Crystal record: Cs2MgI2Cl2 (I4/mmm)

This crystal was derived from Cs2MgCl4 (I4/mmm) by replacing 50% of the Cl by I in an ordered pattern.

We optimised the atoms and lattice with plane-wave r2SCAN in our DFT code, keeping the symmetry. We then ran the hybrid DD-PBE0+SOC (our DFT code) on the result. For comparison we relaxed it with the hybrid HSE06 (VASP) and PBEsol (VASP).

Computing times, on virtual CPUs of a shared AMD EPYC server
Method | k-points | One run
r2SCAN (our DFT code) | 5×5×5 | 48 s on 1 CPU
PBEsol (VASP) | 5×5×5 | not given
r2SCAN+D3(BJ) (GPAW) | 5×5×5 | not given
DD-PBE0+SOC (our DFT code) | 3×3×3 | 2 min on 4 CPUs
HSE06 (VASP) | 3×3×3 | not given
One run is the wall time to compute the 7-atom cell from scratch, at fixed geometry with those k-points, plus any analysis of its bands, orbitals and charges, which differs between methods. One run of DD-PBE0+SOC (our DFT code) leaves out the run for its permittivity. Semilocal runs correct the energies, forces and stresses of HSE06 (VASP) for a coarse k-mesh, and a single run's time leaves them out.

The formation energy's elemental references include the I2 molecule. DD-PBE0 is a dielectric-dependent global hybrid on PBE, whose share of exact exchange is 1/ε∞. By the cell's electronic permittivity in r2SCAN, 1/ε∞ is 33.4%. The HSE06 k-mesh is coarse, which can put its gap about 0.05 eV off.

The crystal is tetragonal (I4/mmm). Its primitive cell in POSCAR format:
Cs2MgI2Cl2
1.0
0 -5.3165 0
-5.3165 0 0
2.6583 -2.6583 -9.2732
Mg Cl I Cs
1 2 2 2
Direct
0 0 0
0.5 0 0
0 0.5 0
0.1563 0.8437 0.6874
0.8437 0.1563 0.3126
0.3698 0.6302 0.2605
0.6302 0.3698 0.7395

Mg has 4 Cl at 2.66 and 2 I at 2.90 Å.

Property | r2SCAN | HSE06 | PBEsol | DD-PBE0+SOC
Band gap (eV) | 4.09 | 4.48 | 3.41 | 5.45
Formation energy (eV/atom) | −1.995 | −1.818 | −1.788 | n/a
Volume per atom (Å³) | 37.44 | 37.97 | 35.83 | n/a
Mean static permittivity | 13.8 | n/a | 8.7 | n/a
Bulk modulus (GPa) | n/a | n/a | 16 | n/a
Harmonic-mean electron mass (m_e) | 0.422 | 0.400 | 0.392 | n/a

In r2SCAN the gap is direct; the valence edge is mainly I p. Local-orbital optB88-vdW in the program CP2K has no result, as it failed a test of convergence.

At 0 K, r2SCAN finds no imaginary vibration at the zone centre, though BLYP+D3(BJ) in our DFT code finds almost no stiffness against one strain. Its r2SCAN energy of mixing from Cs2MgCl4 and Cs2MgI4 in the I4/mmm structure is −13 meV/atom.